Relaxed structures: NiGe

The outermost plane of Ge on both faces of a (001) film of NiGe was replaced by Al or Si. The film has 12 atoms in its cell. They relaxed, at the in-plane lattice that an earlier step gave it.

A (001) film of NiGe, about 9 Å thick, relaxed in PBE (Quantum ESPRESSO):
12
Lattice="5.3924 0 0 0 3.4802 0 0 0 20.7457" pbc="T T F"
Ge 4.352 2.61 6.536
Ni 2.819 0.87 7.257
Ni 5.389 0.87 7.791
Ge 1.61 2.61 8.288
Ge 3.738 0.87 9.466
Ni 5.363 2.61 10.019
Ni 2.666 2.61 10.726
Ge 1.042 0.87 11.28
Ge 4.306 2.61 12.458
Ni 2.693 0.87 12.954
Ni 0.123 0.87 13.489
Ge 1.656 2.61 14.21

A (001) film of NiGe, about 9 Å thick, with Al for the outermost Ge, relaxed in PBE (Quantum ESPRESSO):
12
Lattice="5.3924 0 0 0 3.4802 0 0 0 20.6684" pbc="T T F"
Al 4.339 2.61 6.751
Ni 2.778 0.87 7.197
Ni 0.059 0.87 7.843
Ge 1.623 2.61 8.257
Ge 3.725 0.87 9.429
Ni 5.355 2.61 9.997
Ni 2.659 2.61 10.671
Ge 1.029 0.87 11.239
Ge 4.319 2.61 12.411
Ni 2.756 0.87 12.825
Ni 0.082 0.87 13.472
Al 1.643 2.61 13.918

A (001) film of NiGe, about 9 Å thick, with Si for the outermost Ge, relaxed in PBE (Quantum ESPRESSO):
12
Lattice="5.3924 0 0 0 3.4802 0 0 0 20.6684" pbc="T T F"
Si 4.305 2.61 6.889
Ni 2.868 0.87 7.19
Ni 0.002 0.87 7.778
Ge 1.639 2.61 8.256
Ge 3.715 0.87 9.478
Ni 5.35 2.61 9.942
Ni 2.654 2.61 10.726
Ge 1.019 0.87 11.191
Ge 4.335 2.61 12.413
Ni 2.699 0.87 12.89
Ni 0.172 0.87 13.479
Si 1.609 2.61 13.779
